In2Al3P4As (Imm2)

The starting structure is that of AlP (F-43m), with 1/5 of the P replaced by As and 2/5 of the Al replaced by In in one ordered arrangement.

Method
The geometry is from PBEsol (VASP, 450 eV cutoff) under symmetry constraints. Single-point runs followed with the hybrid HSE06@PBE (GPAW). Values from the machine-learned potential PET-OMat-S follow a separate relaxation.

Computing times, on virtual CPUs of a shared server
Method | k-points | One run
PBEsol (VASP) | 6×6×6 | not given
HSE06@PBE (GPAW) | 3×3×3 | 9.4 min on 2 CPUs
PET-OMat-S | n/a | under 1 s on 1 CPU
One run is the wall time to compute the 10-atom cell from scratch, at fixed geometry with those k-points, plus any analysis of its bands, orbitals and charges, which differs between methods.

The HSE06@PBE k-mesh misses a band edge, which was reached by a step of 0.41 eV along the PBEsol bands. The formation energy's elemental references include orthorhombic P.

Structure
The crystal is orthorhombic (Imm2). Its primitive cell in extended XYZ format, in Å:
10
Lattice="-4.0114 0 0 0 0 -5.6606 2.0057 -10.0072 -2.8303" pbc="T T T"
Al 0 0 -5.601
Al 0 -4.023 -5.67
Al -2.006 -5.985 -2.839
P 0 -2.032 -4.385
P -2.006 -4.159 -1.32
P 0 -5.849 -4.15
P -2.006 -7.975 -7.215
As -2.006 0 -1.329
In -2.006 -2.122 -2.849
In 0 -7.885 -5.68

Stability
At 0 K, PBEsol finds no imaginary vibration at the zone centre.

Properties
Band gap (eV): PBEsol gives 1.35, HSE06@PBE gives 2.15
Formation energy (eV/atom): PBEsol gives −0.402, PET-OMat-S gives −0.446
Volume per atom (Å³): PBEsol gives 22.72, PET-OMat-S gives 23.37
Bulk modulus (GPa): PBEsol gives 76, PET-OMat-S gives 70
Harmonic-mean hole mass (m_e): PBEsol gives 0.38
Shear modulus (GPa): PBEsol gives 39, PET-OMat-S gives 39

In PBEsol the gap is nearly direct; the valence edge is mainly P p and As p.